Relaxed structures: HfZrCu2Sn4

In HfZrCu2Sn4, one Zr atom in 4 was replaced by Sc or Y. All runs used one cell of 32 atoms, in which the atoms and the lattice relaxed.

HfZrCu2Sn4 (P4mm), relaxed in SOGGA (VASP):
{"group": "P4mm", "cell": {"a": 4.123, "c": 9.024}, "sites": [["Cu", "2c", 0, 0.5, 0.2445], ["Hf", "1a", 0, 0, 0.0024], ["Sn", "1a", 0, 0, 0.4221], ["Sn", "1b", 0.5, 0.5, 0.0687], ["Sn", "2c", 0, 0.5, 0.7488], ["Zr", "1b", 0.5, 0.5, 0.4948]]}

HfZrCu2Sn4 (P4mm), relaxed in HSE06 (our DFT code):
{"group": "P4mm", "cell": {"a": 4.154, "c": 9.235}, "sites": [["Cu", "2c", 0, 0.5, 0.2451], ["Hf", "1a", 0, 0, 0.9982], ["Sn", "1a", 0, 0, 0.421], ["Sn", "1b", 0.5, 0.5, 0.0711], ["Sn", "2c", 0, 0.5, 0.748], ["Zr", "1b", 0.5, 0.5, 0.4979]]}

Sc substituting for Zr in HfZrCu2Sn4 (P4mm), 1 in 4, relaxed in r2SCAN (our DFT code):
{"group": "I4mm", "cell": {"a": 8.354, "c": 18.281}, "sites": [["Cu", "8d", 0, 0.2449, 0.1289], ["Cu", "8d", 0, 0.2492, 0.627], ["Hf", "8c", 0.2492, 0.2492, 0.7484], ["Sc", "2a", 0, 0, 0.505], ["Sn", "2a", 0, 0, 0.2169], ["Sn", "2a", 0, 0, 0.7133], ["Sn", "4b", 0, 0.5, 0.2121], ["Sn", "8c", 0.2487, 0.2487, 0.0417], ["Sn", "8d", 0, 0.2496, 0.8748], ["Sn", "8d", 0, 0.2507, 0.3756], ["Zr", "2a", 0, 0, 0.0023], ["Zr", "4b", 0, 0.5, 0.0019]]}

Sc substituting for Zr in HfZrCu2Sn4 (P4mm), 1 in 4, relaxed in PBEsol (our DFT code):
{"group": "I4mm", "cell": {"a": 8.304, "c": 18.04}, "sites": [["Cu", "8d", 0, 0.2469, 0.1282], ["Cu", "8d", 0, 0.2503, 0.6271], ["Hf", "8c", 0.2494, 0.2494, 0.748], ["Sc", "2a", 0, 0, 0.5059], ["Sn", "2a", 0, 0, 0.217], ["Sn", "2a", 0, 0, 0.7146], ["Sn", "4b", 0, 0.5, 0.2144], ["Sn", "8c", 0.2492, 0.2492, 0.0397], ["Sn", "8d", 0, 0.2496, 0.8752], ["Sn", "8d", 0, 0.2505, 0.3759], ["Zr", "2a", 0, 0, 0.0032], ["Zr", "4b", 0, 0.5, 0.0026]]}

Sc substituting for Zr in HfZrCu2Sn4 (P4mm), 1 in 4, relaxed in SOGGA (VASP):
{"group": "I4mm", "cell": {"a": 8.276, "c": 17.94}, "sites": [["Cu", "8d", 0, 0.2475, 0.1282], ["Cu", "8d", 0, 0.2506, 0.6272], ["Hf", "8c", 0.2494, 0.2494, 0.7478], ["Sc", "2a", 0, 0, 0.506], ["Sn", "2a", 0, 0, 0.2173], ["Sn", "2a", 0, 0, 0.7152], ["Sn", "4b", 0, 0.5, 0.2154], ["Sn", "8c", 0.2494, 0.2494, 0.039], ["Sn", "8d", 0, 0.2496, 0.8752], ["Sn", "8d", 0, 0.2505, 0.3758], ["Zr", "2a", 0, 0, 0.0034], ["Zr", "4b", 0, 0.5, 0.0028]]}

Sc substituting for Zr in HfZrCu2Sn4 (P4mm), 1 in 4, relaxed in HSE06 (our DFT code):
{"group": "I4mm", "cell": {"a": 8.349, "c": 18.341}, "sites": [["Cu", "8d", 0, 0.2471, 0.1284], ["Cu", "8d", 0, 0.251, 0.6265], ["Hf", "8c", 0.2491, 0.2491, 0.7497], ["Sc", "2a", 0, 0, 0.5053], ["Sn", "2a", 0, 0, 0.2164], ["Sn", "2a", 0, 0, 0.7133], ["Sn", "4b", 0, 0.5, 0.214], ["Sn", "8c", 0.2484, 0.2484, 0.04], ["Sn", "8d", 0, 0.2493, 0.8753], ["Sn", "8d", 0, 0.2508, 0.376], ["Zr", "2a", 0, 0, 0.0019], ["Zr", "4b", 0, 0.5, 0.001]]}

Y substituting for Zr in HfZrCu2Sn4 (P4mm), 1 in 4, relaxed in r2SCAN (our DFT code):
{"group": "I4mm", "cell": {"a": 8.38, "c": 18.382}, "sites": [["Cu", "8d", 0, 0.2485, 0.1312], ["Cu", "8d", 0, 0.2603, 0.6268], ["Hf", "8c", 0.2475, 0.2475, 0.7476], ["Sn", "2a", 0, 0, 0.2166], ["Sn", "2a", 0, 0, 0.7072], ["Sn", "4b", 0, 0.5, 0.2161], ["Sn", "8c", 0.2444, 0.2444, 0.0435], ["Sn", "8d", 0, 0.2489, 0.8742], ["Sn", "8d", 0, 0.2524, 0.3733], ["Y", "2a", 0, 0, 0.5057], ["Zr", "2a", 0, 0, 0.0016], ["Zr", "4b", 0, 0.5, 0.0007]]}

Y substituting for Zr in HfZrCu2Sn4 (P4mm), 1 in 4, relaxed in PBEsol (our DFT code):
{"group": "I4mm", "cell": {"a": 8.331, "c": 18.119}, "sites": [["Cu", "8d", 0, 0.2502, 0.1302], ["Cu", "8d", 0, 0.2609, 0.627], ["Hf", "8c", 0.2479, 0.2479, 0.7471], ["Sn", "2a", 0, 0, 0.2166], ["Sn", "2a", 0, 0, 0.7089], ["Sn", "4b", 0, 0.5, 0.2182], ["Sn", "8c", 0.2452, 0.2452, 0.0412], ["Sn", "8d", 0, 0.2488, 0.8747], ["Sn", "8d", 0, 0.2521, 0.3738], ["Y", "2a", 0, 0, 0.5067], ["Zr", "2a", 0, 0, 0.0026], ["Zr", "4b", 0, 0.5, 0.0016]]}

Y substituting for Zr in HfZrCu2Sn4 (P4mm), 1 in 4, relaxed in SOGGA (VASP):
{"group": "I4mm", "cell": {"a": 8.303, "c": 18.012}, "sites": [["Cu", "8d", 0, 0.2504, 0.1301], ["Cu", "8d", 0, 0.2607, 0.6271], ["Hf", "8c", 0.248, 0.248, 0.7469], ["Sn", "2a", 0, 0, 0.217], ["Sn", "2a", 0, 0, 0.7097], ["Sn", "4b", 0, 0.5, 0.2189], ["Sn", "8c", 0.2454, 0.2454, 0.0405], ["Sn", "8d", 0, 0.2488, 0.8747], ["Sn", "8d", 0, 0.252, 0.3739], ["Y", "2a", 0, 0, 0.5069], ["Zr", "2a", 0, 0, 0.0028], ["Zr", "4b", 0, 0.5, 0.0018]]}

Y substituting for Zr in HfZrCu2Sn4 (P4mm), 1 in 4, relaxed in HSE06 (our DFT code):
{"group": "I4mm", "cell": {"a": 8.375, "c": 18.431}, "sites": [["Cu", "8d", 0, 0.2473, 0.1304], ["Cu", "8d", 0, 0.2583, 0.6265], ["Hf", "8c", 0.2477, 0.2477, 0.7489], ["Sn", "2a", 0, 0, 0.2178], ["Sn", "2a", 0, 0, 0.7094], ["Sn", "4b", 0, 0.5, 0.216], ["Sn", "8c", 0.2443, 0.2443, 0.0416], ["Sn", "8d", 0, 0.2488, 0.8748], ["Sn", "8d", 0, 0.2526, 0.3739], ["Y", "2a", 0, 0, 0.5056], ["Zr", "2a", 0, 0, 0.0012], ["Zr", "4b", 0, 0.5, 0.0003]]}
